Relaxed structures: KNiF3

In KNiF3, a fraction x of the Ni atoms was replaced by Mg. Every composition used one cell of 20 atoms with 4 of these sites, and the atoms and the lattice relaxed.

KNiF3 (Pm-3m), spin-polarized, relaxed in r2SCAN (VASP):
{"group": "Pm-3m", "cell": {"a": 4.007}, "sites": [["F", "3c", 0, 0.5, 0.5], ["K", "1a", 0, 0, 0], ["Ni", "1b", 0.5, 0.5, 0.5]]}

K4MgNi3F12 (Im-3m), spin-polarized, not the ground state, relaxed in PBEsol (GPAW):
{"group": "Im-3m", "cell": {"a": 7.998}, "sites": [["F", "12d", 0, 0.25, 0.5], ["F", "12e", 0, 0, 0.2493], ["K", "8c", 0.25, 0.25, 0.25], ["Mg", "2a", 0, 0, 0], ["Ni", "6b", 0, 0, 0.5]]}

K2MgNiF6 (P4/mmm), spin-polarized, relaxed in r2SCAN (VASP):
{"group": "P4/mmm", "cell": {"a": 5.634, "c": 3.992}, "sites": [["F", "1a", 0, 0, 0], ["F", "1c", 0.5, 0.5, 0], ["F", "4k", 0.2481, 0.2481, 0.5], ["K", "2f", 0, 0.5, 0], ["Mg", "1b", 0, 0, 0.5], ["Ni", "1d", 0.5, 0.5, 0.5]]}

K2MgNiF6 (P4/mmm), spin-polarized, relaxed in PBEsol (GPAW):
{"group": "P4/mmm", "cell": {"a": 5.646, "c": 4.001}, "sites": [["F", "1a", 0, 0, 0], ["F", "1c", 0.5, 0.5, 0], ["F", "4k", 0.2492, 0.2492, 0.5], ["K", "2f", 0, 0.5, 0], ["Mg", "1b", 0, 0, 0.5], ["Ni", "1d", 0.5, 0.5, 0.5]]}

K4Mg3NiF12 (Im-3m), spin-polarized, relaxed in PBEsol (GPAW):
{"group": "Im-3m", "cell": {"a": 7.986}, "sites": [["F", "12d", 0, 0.25, 0.5], ["F", "12e", 0, 0, 0.2507], ["K", "8c", 0.25, 0.25, 0.25], ["Mg", "6b", 0, 0, 0.5], ["Ni", "2a", 0, 0, 0]]}
